Tetragonal BaLaMg2 from first principles

BaLaMg2 was derived from BaMg (Pmma) by replacing 50% of the Ba by Sr in an ordered pattern, then replacing Sr by La.

Structure relaxed by PBEsol in our DFT code. Relaxed separately: the hybrid HSE06 (our DFT code), the machine-learned potential MACE-MPA-0 and MS0 (VASP).

Computing times, on virtual CPUs of a shared AMD EPYC server
Method | k-points | One run
PBEsol (our DFT code) | 6×6×9 | 38 s on 1 CPU
MS0 (VASP) | 6×6×9 | not given
r2SCAN (VASP) | 6×6×9 | not given
HSE06 (our DFT code) | 5×5×7 | 31 s on 2 CPUs
MACE-MPA-0 | n/a | under 1 s on 1 CPU
One run is the wall time to compute the 4-atom cell from scratch, at fixed geometry with those k-points, plus any analysis of its bands, orbitals and charges, which differs between methods.

The Fermi velocity is from interpolated bands, which at times puts it 10 to 20% too low. HSE06 tends to make a metal's bands too wide and its moments too large, so a GGA is often nearer to measurement. MS0 is the first meta-GGA “made simple”. The density of states is a broadened average over interpolated bands, and can be 20% or more from the value at the Fermi level itself.

The crystal is tetragonal, P4/mmm (No. 123), with a = 5.823 Å, c = 3.982 Å. Its sites are Mg 2f (0, 1/2, 0); La 1d (1/2, 1/2, 1/2); Ba 1b (0, 0, 1/2).

At 0 K, PBEsol finds a vibration that is very soft or unstable, though local-orbital PBEsol in the program SIESTA finds no imaginary vibration at the zone centre.

Formation energy (eV/atom): PBEsol gives −0.025, HSE06 gives −0.057, MACE-MPA-0 gives −0.024, MS0 gives −0.028
Volume per atom (Å³): PBEsol gives 33.76, HSE06 gives 36.09, MACE-MPA-0 gives 35.06, MS0 gives 35.24
Bulk modulus (GPa): PBEsol gives 26, HSE06 gives 24, MACE-MPA-0 gives 25
Density of states at E_F (states/eV per atom): PBEsol gives 1.07, HSE06 gives 0.88, MS0 gives 1.05
Shear modulus (GPa): PBEsol gives 15, HSE06 gives 15, MACE-MPA-0 gives 14
Debye temperature from elasticity (K): PBEsol gives 198, HSE06 gives 199, MACE-MPA-0 gives 196
Highest phonon at Γ (cm⁻¹): PBEsol gives 187, HSE06 gives 180, MACE-MPA-0 gives 183
Mean Fermi velocity (10⁵ m/s): PBEsol gives 2.9, HSE06 gives 2.9, MS0 gives 3.0

It has no band gap in PBEsol. It has none in HSE06 either.